Pb4Hf2TiSnO12 (Imm2)

Pb4Hf2TiSnO12 was derived from Pb2ZrTiO6 (Amm2; itself made from PbTiO3 by substitution) by replacing Zr by Hf, then replacing 50% of the Ti by Sn in an ordered pattern.

We optimised the atoms and lattice with plane-wave PBE in Quantum ESPRESSO, keeping the symmetry. We then ran the hybrid B3LYP (VASP) on the result. For comparison we relaxed it with the machine-learned potential MACE-MPA-0.

Computing times, on virtual CPUs of a shared server
Method | k-points | One run
PBE (Quantum ESPRESSO) | 4×4×4 | 5.4 min on 16 CPUs
SCAN (VASP) | 4×4×4 | not given
B3LYP (VASP) | 2×2×2 | not given
MACE-MPA-0 | n/a | under 1 s on 1 CPU
One run is the wall time to compute the 20-atom cell from scratch, at fixed geometry with those k-points, plus any analysis of its bands, orbitals and charges, which differs between methods.

Spin-orbit coupling is left out of the properties listed below, though the crystal holds Pb.

{"space_group": "Imm2 (No. 44)", "abc_angstrom": [8.184, 8.235, 8.413], "angles": [90, 90, 90], "sites": [["O", "4d", 0, 0.2408, 0.997], ["O", "4c", 0.2418, 0, 0], ["O", "4c", 0.2514, 0, 0.4987], ["O", "2b", 0, 0.5, 0.2643], ["O", "2a", 0, 0, 0.2518], ["O", "4d", 0, 0.2511, 0.4976], ["O", "2b", 0.5, 0, 0.2661], ["O", "2a", 0, 0, 0.7596], ["Sn", "2b", 0, 0.5, 0.0224], ["Ti", "2a", 0, 0, 0.0415], ["Hf", "2b", 0.5, 0, 0.0277], ["Hf", "2a", 0, 0, 0.5207], ["Pb", "8e", 0.2624, 0.2669, 0.3099]]}

At 0 K, MACE-MPA-0 finds it unstable, with imaginary vibration at the zone centre (down to 61i cm⁻¹).

Property | PBE | B3LYP | MACE-MPA-0
Band gap (eV) | 2.41 | 3.94 | n/a
Formation energy (eV/atom) | −2.195 | n/a | −2.360
Volume per atom (Å³) | 14.17 | n/a | 14.17

In PBE the gap is direct in this ordered cell; the valence edge is mainly O p and Pb s.